Relaxed structures: MgWO4

Sheets with different numbers of (010) layers were taken from layered MgWO4, stacked as in the bulk. Indices refer to the conventional cell of the ordered crystal (C2/c). Each sheet stands free in vacuum, and its atoms and in-plane lattice relaxed.

MgWO4 (C2/c), relaxed in HSE06+D3 (VASP):
{"group": "C2/c", "cell": {"a": 6.243, "b": 12.537, "c": 4.829, "beta": 129.43}, "sites": [["Mg", "4e", 0, 0.09, 0.75], ["O", "8f", 0.2249, 0.3257, 0.2486], ["O", "8f", 0.2365, 0.46, 0.73], ["W", "4e", 0, 0.4088, 0.25]]}

MgWO4 (C2/c), relaxed in rev-vdW-DF2 (VASP):
{"group": "C2/c", "cell": {"a": 6.306, "b": 12.253, "c": 4.863, "beta": 129.54}, "sites": [["Mg", "4e", 0, 0.0937, 0.75], ["O", "8f", 0.2236, 0.3198, 0.2439], ["O", "8f", 0.2382, 0.4591, 0.731], ["W", "4e", 0, 0.4058, 0.25]]}

MgWO4 (C2/c), relaxed in r2SCAN+D3(BJ) (VASP):
{"group": "C2/c", "cell": {"a": 6.264, "b": 12.016, "c": 4.838, "beta": 129.57}, "sites": [["Mg", "4e", 0, 0.0937, 0.75], ["O", "8f", 0.2229, 0.3174, 0.2405], ["O", "8f", 0.2399, 0.4587, 0.7295], ["W", "4e", 0, 0.4038, 0.25]]}

A sheet of MgWO4 (C2/c), 1 layer, relaxed in HSE06+D3 (VASP):
12
Lattice="4.8864 -0.0199 0 -0.8458 4.7517 0 0 0 17.417" pbc="T T F"
O 1.296 0.131 6.513
O 3.167 2.225 6.513
W 2.232 1.178 7.56
Mg -0.634 3.564 7.586
O 3.589 0.004 8.201
O 0.875 2.352 8.201
O 3.166 2.38 9.216
O 0.452 4.728 9.216
Mg -0.211 1.188 9.831
W 1.809 3.554 9.857
O 0.874 2.507 10.904
O 2.744 4.601 10.904

A sheet of MgWO4 (C2/c), 1 layer, relaxed in rev-vdW-DF2 (VASP):
12
Lattice="4.9152 -0.0156 0 -0.8464 4.7826 0 0 0 17.417" pbc="T T F"
O 1.297 0.127 6.492
O 3.195 2.249 6.492
W 2.246 1.188 7.552
Mg -0.635 3.587 7.574
O 3.615 0.003 8.198
O 0.877 2.372 8.198
O 3.192 2.395 9.219
O 0.454 4.764 9.219
Mg -0.212 1.196 9.843
W 1.823 3.579 9.865
O 0.874 2.518 10.925
O 2.771 4.64 10.925

A sheet of MgWO4 (C2/c), 1 layer, relaxed in r2SCAN+D3(BJ) (VASP):
12
Lattice="4.8806 -0.0271 0 -0.8517 4.7573 0 0 0 17.417" pbc="T T F"
O 1.293 0.11 6.501
O 3.162 2.241 6.501
W 2.227 1.176 7.548
Mg -0.639 3.568 7.602
O 3.596 0.011 8.201
O 0.859 2.341 8.201
O 3.17 2.39 9.216
O 0.433 4.719 9.216
Mg -0.213 1.189 9.815
W 1.802 3.554 9.869
O 0.867 2.489 10.916
O 2.736 4.62 10.916

A sheet of MgWO4 (C2/c), 2 layers, relaxed in HSE06+D3 (VASP):
24
Lattice="4.8925 -0.0168 0 -0.8437 4.7537 0 0 0 23.5435" pbc="T T F"
O 1.298 0.133 6.425
O 3.173 2.227 6.425
W 2.235 1.18 7.469
Mg -0.633 3.565 7.505
O 3.589 0.007 8.113
O 0.881 2.353 8.113
O 3.18 2.394 9.122
O 0.447 4.72 9.122
Mg -0.211 1.188 9.753
W 1.813 3.557 9.762
O 0.902 2.486 10.807
O 2.725 4.628 10.807
O 3.348 2.478 12.737
O 0.279 4.636 12.737
Mg 2.235 1.18 13.791
W -0.633 3.565 13.782
O 0.733 2.402 14.421
O 2.894 4.711 14.421
O 1.143 0.015 15.43
O 3.328 2.345 15.43
Mg 1.813 3.557 16.039
W -0.211 1.188 16.074
O 3.744 0.125 17.118
O 0.726 2.235 17.118

A sheet of MgWO4 (C2/c), 2 layers, relaxed in rev-vdW-DF2 (VASP):
24
Lattice="4.9246 -0.0068 0 -0.8394 4.7858 0 0 0 23.5435" pbc="T T F"
O 1.3 0.133 6.474
O 3.205 2.254 6.474
W 2.252 1.193 7.53
Mg -0.63 3.589 7.559
O 3.616 0.009 8.179
O 0.889 2.378 8.179
O 3.214 2.417 9.195
O 0.451 4.755 9.195
Mg -0.21 1.196 9.846
W 1.833 3.586 9.839
O 0.92 2.49 10.898
O 2.745 4.682 10.898
O 3.382 2.487 12.645
O 0.283 4.685 12.645
Mg 2.252 1.193 13.697
W -0.63 3.589 13.704
O 0.752 2.42 14.349
O 2.914 4.752 14.349
O 1.153 0.012 15.364
O 3.352 2.374 15.364
W -0.21 1.196 16.014
Mg 1.833 3.586 15.985
O 3.762 0.129 17.07
O 0.743 2.257 17.07

A sheet of MgWO4 (C2/c), 2 layers, relaxed in r2SCAN+D3(BJ) (VASP):
24
Lattice="4.889 -0.0163 0 -0.8427 4.7595 0 0 0 23.5435" pbc="T T F"
O 1.296 0.115 6.514
O 3.171 2.248 6.514
W 2.234 1.182 7.558
Mg -0.632 3.57 7.618
O 3.597 0.018 8.216
O 0.871 2.345 8.216
O 3.19 2.411 9.222
O 0.435 4.711 9.222
Mg -0.211 1.19 9.85
W 1.812 3.561 9.875
O 0.909 2.463 10.919
O 2.716 4.66 10.919
O 3.354 2.455 12.624
O 0.271 4.668 12.624
Mg 2.234 1.182 13.694
W -0.632 3.57 13.668
O 0.746 2.42 14.322
O 2.879 4.703 14.322
O 1.152 0.026 15.328
O 3.315 2.337 15.328
Mg 1.812 3.561 15.926
W -0.211 1.19 15.986
O 3.741 0.107 17.029
O 0.727 2.256 17.029
